Cd3CuSn2O8 (Pm)

This crystal was built from Cd3ZnSn2O8 (Pm; itself made from Cd2SnO4 by substitution) by replacing Zn by Cu.

Method
VASP relaxed the cell in PBEsol, with PBE PAW potentials (O, Cu, Cd, Sn_d), a 520 eV cutoff, Gaussian smearing of 0.1 eV. A copy was also relaxed with the machine-learned potential SevenNet-l3i5.

Computing times, on virtual CPUs of a shared server
Method | k-points | One run
PBEsol (VASP) | 6×10×3 | 3.5 min on 12 CPUs
SevenNet-l3i5 | n/a | 1 s on 1 CPU
One run is the wall time to compute the 14-atom cell from scratch, at fixed geometry with those k-points, plus any analysis of its bands, orbitals and charges, which differs between methods.

The spins were started parallel, and another order may lie lower.

Properties
Property | PBEsol | SevenNet-l3i5
Band gap (eV) | 0.02 | n/a
Formation energy (eV/atom) | −1.273 | −1.188
Spin moment per atom (μB) | 0.07 | n/a
Volume per atom (Å³) | 12.37 | 12.95
Bulk modulus (GPa) | n/a | 116

The PBEsol gap is so narrow that the bands may be crossed or inverted. Local-orbital PBE in the program CP2K disagrees on the band gap, giving 0.52 eV.

Stability
At 0 K, SevenNet-l3i5 finds no imaginary vibration in a supercell of 28 atoms.

Structure
The crystal is monoclinic (Pm). Its primitive cell in fractional coordinates:
a, b, c = 5.573, 3.145, 9.886 Å; α, β, γ = 90°, 88.35°, 90°
O 0.1417 0 0.8075
O 0.8171 0 0.1925
O 0.6363 0 0.6895
O 0.3943 0 0.2953
O 0.2656 0.5 0.5251
O 0.7527 0.5 0.455
O 0.2001 0.5 0.0601
O 0.7562 0.5 0.951
Cu 0.5876 0.5 0.2143
Cd 0.0756 0.5 0.3055
Cd 0.9446 0.5 0.6749
Cd 0.4368 0.5 0.8326
Sn 0.9799 0 0.9994
Sn 0.5114 0 0.4972